Relaxed structures: NaLiLa2Hf4O12

In NaLiLa2Hf4O12, every La atom was replaced by Sc or Bi. Each began in the structure of NaLiLa2Hf4O12, and the atoms and the lattice relaxed within its symmetry.

NaLiLa2Hf4O12 (P1), relaxed in r2SCAN (VASP):
20
Lattice="5.7138 0.0063 -0.0047 -0.0006 5.6345 -0.0195 -0.0396 -0.0441 8.0759" pbc="T T T"
Hf 0.036 0.029 0.098
Hf 2.871 2.864 0.093
O 1.148 1.76 0.299
O 4.197 1.349 0.482
La 5.497 2.788 2.077
O 2.927 3.373 2.105
O 0.26 5.196 2.078
Li 2.584 5.309 2.672
O 3.994 1.111 3.606
O 1.05 1.714 3.88
Hf 2.832 2.742 4.111
Hf 5.66 5.615 4.096
O 4.593 3.851 4.322
O 1.623 4.417 4.444
O 5.501 0.43 6.116
O 2.776 2.346 6.118
La 0.187 2.84 6.159
Na 2.947 5.583 6.175
O 1.543 4.359 7.636
O 4.54 3.959 7.875

NaLiSc2Hf4O12 (Pm), relaxed in PBEsol (VASP):
{"group": "Pm", "cell": {"a": 5.316, "b": 7.726, "c": 5.631, "beta": 90.57}, "sites": [["Hf", "2c", 0.5022, 0.249, 0.5063], ["Hf", "2c", 0.9986, 0.2495, 0.9965], ["Li", "1a", 0.0064, 0, 0.4361], ["Na", "1b", 0.0166, 0.5, 0.447], ["O", "1a", 0.1472, 0, 0.9813], ["O", "1a", 0.3725, 0, 0.4348], ["O", "1b", 0.6155, 0.5, 0.5763], ["O", "1b", 0.8492, 0.5, 0.0384], ["O", "2c", 0.2114, 0.3231, 0.7208], ["O", "2c", 0.3198, 0.3194, 0.1902], ["O", "2c", 0.6702, 0.1804, 0.8279], ["O", "2c", 0.7966, 0.1759, 0.2953], ["Sc", "1a", 0.5241, 0, 0.0744], ["Sc", "1b", 0.4708, 0.5, 0.9376]]}

NaLiBi2Hf4O12 (Pm), relaxed in PBEsol (VASP):
{"group": "Pm", "cell": {"a": 5.56, "b": 7.963, "c": 5.76, "beta": 90.12}, "sites": [["Bi", "1a", 0.5178, 0, 0.9488], ["Bi", "1b", 0.4822, 0.5, 0.0653], ["Hf", "2c", 0.0002, 0.2487, 0.9983], ["Hf", "2c", 0.499, 0.2515, 0.5053], ["Li", "1b", 0.9872, 0.5, 0.3893], ["Na", "1a", 0.9859, 0, 0.4659], ["O", "1a", 0.0967, 0, 0.044], ["O", "1a", 0.405, 0, 0.5328], ["O", "1b", 0.6179, 0.5, 0.4685], ["O", "1b", 0.9055, 0.5, 0.0071], ["O", "2c", 0.2131, 0.3146, 0.2914], ["O", "2c", 0.3089, 0.291, 0.811], ["O", "2c", 0.6979, 0.2035, 0.2067], ["O", "2c", 0.782, 0.1898, 0.7264]]}
